Relaxed structures: MoSiGe

Biaxial strain was applied to MoSiGe in the (0001) plane. Positive strain is tensile. The atoms and the rest of the lattice relaxed, so that the only stress is the imposed one.

MoSiGe (P3212), relaxed in HSE06 (our DFT code):
{"group": "P3_212", "cell": {"a": 4.674, "c": 6.652}, "sites": [["Ge", "3b", 0.1633, 0.3267, "5/6"], ["Mo", "3b", 0.5015, 0.003, "5/6"], ["Si", "3b", 0.3341, 0.167, 0.5]]}

MoSiGe (P3212), relaxed in r2SCAN+D3(BJ)-ATM (our DFT code):
{"group": "P3_212", "cell": {"a": 4.675, "c": 6.661}, "sites": [["Ge", "3b", 0.0061, 0.5031, 0.5], ["Mo", "3b", 0.3303, 0.1651, 0.5], ["Si", "3b", 0.1663, 0.3327, "5/6"]]}

MoSiGe (P3212), relaxed in rev-vdW-DF2 (CP2K):
{"group": "P3_212", "cell": {"a": 4.751, "c": 6.732}, "sites": [["Ge", "3b", 0.1637, 0.3275, "5/6"], ["Mo", "3b", 0.5017, 0.0034, "5/6"], ["Si", "3b", 0.3364, 0.1682, 0.5]]}

MoSiGe (P3212), -0.75% biaxial strain in the (0001) plane, relaxed in HSE06 (our DFT code):
{"group": "P3_212", "cell": {"a": 4.639, "c": 6.682}, "sites": [["Ge", "3b", 0.0064, 0.5032, 0.5], ["Mo", "3b", 0.3305, 0.1653, 0.5], ["Si", "3b", 0.1664, 0.3328, "5/6"]]}

MoSiGe (P3212), -0.75% biaxial strain in the (0001) plane, relaxed in PBEsol (our DFT code):
{"group": "P3_212", "cell": {"a": 4.64, "c": 6.695}, "sites": [["Ge", "3b", 0.1641, 0.3282, "5/6"], ["Mo", "3b", 0.5014, 0.0027, "5/6"], ["Si", "3b", 0.3342, 0.1671, 0.5]]}

MoSiGe (P3212), -0.75% biaxial strain in the (0001) plane, relaxed in r2SCAN (our DFT code):
{"group": "P3_212", "cell": {"a": 4.657, "c": 6.709}, "sites": [["Ge", "3b", 0.1637, 0.3275, "5/6"], ["Mo", "3b", 0.5014, 0.0029, "5/6"], ["Si", "3b", 0.3339, 0.167, 0.5]]}

MoSiGe (P3212), -0.75% biaxial strain in the (0001) plane, relaxed in r2SCAN+D3(BJ)-ATM (our DFT code):
{"group": "P3_212", "cell": {"a": 4.64, "c": 6.691}, "sites": [["Ge", "3b", 0.1637, 0.3275, "5/6"], ["Mo", "3b", 0.5014, 0.0028, "5/6"], ["Si", "3b", 0.3338, 0.1669, 0.5]]}

MoSiGe (P3212), -0.75% biaxial strain in the (0001) plane, relaxed in HISS (our DFT code):
{"group": "P3_212", "cell": {"a": 4.618, "c": 6.641}, "sites": [["Ge", "3b", 0.1632, 0.3263, "5/6"], ["Mo", "3b", 0.5015, 0.0029, "5/6"], ["Si", "3b", 0.3331, 0.1665, 0.5]]}

MoSiGe (P3212), +0.75% biaxial strain in the (0001) plane, relaxed in HSE06 (our DFT code):
{"group": "P3_212", "cell": {"a": 4.709, "c": 6.622}, "sites": [["Ge", "3b", 0.1632, 0.3264, "5/6"], ["Mo", "3b", 0.5016, 0.0032, "5/6"], ["Si", "3b", 0.3344, 0.1672, 0.5]]}

MoSiGe (P3212), +0.75% biaxial strain in the (0001) plane, relaxed in PBEsol (our DFT code):
{"group": "P3_212", "cell": {"a": 4.71, "c": 6.634}, "sites": [["Ge", "3b", 0.1639, 0.3277, "5/6"], ["Mo", "3b", 0.5015, 0.0031, "5/6"], ["Si", "3b", 0.3348, 0.1674, 0.5]]}

MoSiGe (P3212), +0.75% biaxial strain in the (0001) plane, relaxed in r2SCAN (our DFT code):
{"group": "P3_212", "cell": {"a": 4.728, "c": 6.648}, "sites": [["Ge", "3b", 0.0064, 0.5032, 0.5], ["Mo", "3b", 0.33, 0.165, 0.5], ["Si", "3b", 0.1661, 0.3322, "5/6"]]}

MoSiGe (P3212), +0.75% biaxial strain in the (0001) plane, relaxed in r2SCAN+D3(BJ)-ATM (our DFT code):
{"group": "P3_212", "cell": {"a": 4.71, "c": 6.631}, "sites": [["Ge", "3b", 0.1635, 0.3269, "5/6"], ["Mo", "3b", 0.5016, 0.0032, "5/6"], ["Si", "3b", 0.3342, 0.1671, 0.5]]}

MoSiGe (P3212), +0.75% biaxial strain in the (0001) plane, relaxed in HISS (our DFT code):
{"group": "P3_212", "cell": {"a": 4.687, "c": 6.583}, "sites": [["Ge", "3b", 0.0077, 0.5039, 0.5], ["Mo", "3b", 0.33, 0.165, 0.5], ["Si", "3b", 0.1666, 0.3333, "5/6"]]}

MoSiGe (P3212), +1.5% biaxial strain in the (0001) plane, relaxed in HSE06 (our DFT code):
{"group": "P3_212", "cell": {"a": 4.744, "c": 6.594}, "sites": [["Ge", "3b", 0.163, 0.326, "5/6"], ["Mo", "3b", 0.5017, 0.0034, "5/6"], ["Si", "3b", 0.3347, 0.1673, 0.5]]}

MoSiGe (P3212), +1.5% biaxial strain in the (0001) plane, relaxed in PBEsol (our DFT code):
{"group": "P3_212", "cell": {"a": 4.745, "c": 6.605}, "sites": [["Ge", "3b", 0.1637, 0.3275, "5/6"], ["Mo", "3b", 0.5016, 0.0033, "5/6"], ["Si", "3b", 0.3352, 0.1676, 0.5]]}

MoSiGe (P3212), +1.5% biaxial strain in the (0001) plane, relaxed in r2SCAN (our DFT code):
{"group": "P3_212", "cell": {"a": 4.763, "c": 6.62}, "sites": [["Ge", "3b", 0.0067, 0.5034, 0.5], ["Mo", "3b", 0.3298, 0.1649, 0.5], ["Si", "3b", 0.1659, 0.3319, "5/6"]]}

MoSiGe (P3212), +1.5% biaxial strain in the (0001) plane, relaxed in r2SCAN+D3(BJ)-ATM (our DFT code):
{"group": "P3_212", "cell": {"a": 4.745, "c": 6.603}, "sites": [["Ge", "3b", 0.1633, 0.3266, "5/6"], ["Mo", "3b", 0.5017, 0.0035, "5/6"], ["Si", "3b", 0.3345, 0.1673, 0.5]]}

MoSiGe (P3212), +1.5% biaxial strain in the (0001) plane, relaxed in HISS (our DFT code):
{"group": "P3_212", "cell": {"a": 4.722, "c": 6.555}, "sites": [["Ge", "3b", 0.1626, 0.3253, "5/6"], ["Mo", "3b", 0.5017, 0.0035, "5/6"], ["Si", "3b", 0.3336, 0.1668, 0.5]]}

MoSiGe (P3212), +1.5% biaxial strain in the (0001) plane, relaxed in rev-vdW-DF2 (CP2K):
{"group": "P3_212", "cell": {"a": 4.822, "c": 6.672}, "sites": [["Ge", "3b", 0.1635, 0.327, "5/6"], ["Mo", "3b", 0.5019, 0.0039, "5/6"], ["Si", "3b", 0.3375, 0.1688, 0.5]]}

MoSiGe (P3212), +1.5% biaxial strain in the (0001) plane, other dimensions held, relaxed in HSE06 (our DFT code):
{"group": "P3_212", "cell": {"a": 4.744, "c": 6.652}, "sites": [["Ge", "3b", 0.007, 0.5035, 0.5], ["Mo", "3b", 0.33, 0.165, 0.5], ["Si", "3b", 0.1659, 0.3319, "5/6"]]}

MoSiGe (P3212), +1.5% biaxial strain in the (0001) plane, other dimensions held, relaxed in PBEsol (our DFT code):
{"group": "P3_212", "cell": {"a": 4.745, "c": 6.663}, "sites": [["Ge", "3b", 0.0056, 0.5028, 0.5], ["Mo", "3b", 0.3301, 0.1651, 0.5], ["Si", "3b", 0.1657, 0.3314, "5/6"]]}

MoSiGe (P3212), +1.5% biaxial strain in the (0001) plane, other dimensions held, relaxed in r2SCAN (our DFT code):
{"group": "P3_212", "cell": {"a": 4.763, "c": 6.678}, "sites": [["Ge", "3b", 0.1634, 0.3269, "5/6"], ["Mo", "3b", 0.5017, 0.0034, "5/6"], ["Si", "3b", 0.335, 0.1675, 0.5]]}

MoSiGe (P3212), +1.5% biaxial strain in the (0001) plane, other dimensions held, relaxed in r2SCAN+D3(BJ)-ATM (our DFT code):
{"group": "P3_212", "cell": {"a": 4.745, "c": 6.661}, "sites": [["Ge", "3b", 0.1634, 0.3269, "5/6"], ["Mo", "3b", 0.5017, 0.0034, "5/6"], ["Si", "3b", 0.3347, 0.1674, 0.5]]}

MoSiGe (P3212), +1.5% biaxial strain in the (0001) plane, other dimensions held, relaxed in HISS (our DFT code):
{"group": "P3_212", "cell": {"a": 4.722, "c": 6.611}, "sites": [["Ge", "3b", 0.0079, 0.5039, 0.5], ["Mo", "3b", 0.33, 0.165, 0.5], ["Si", "3b", 0.1664, 0.3329, "5/6"]]}
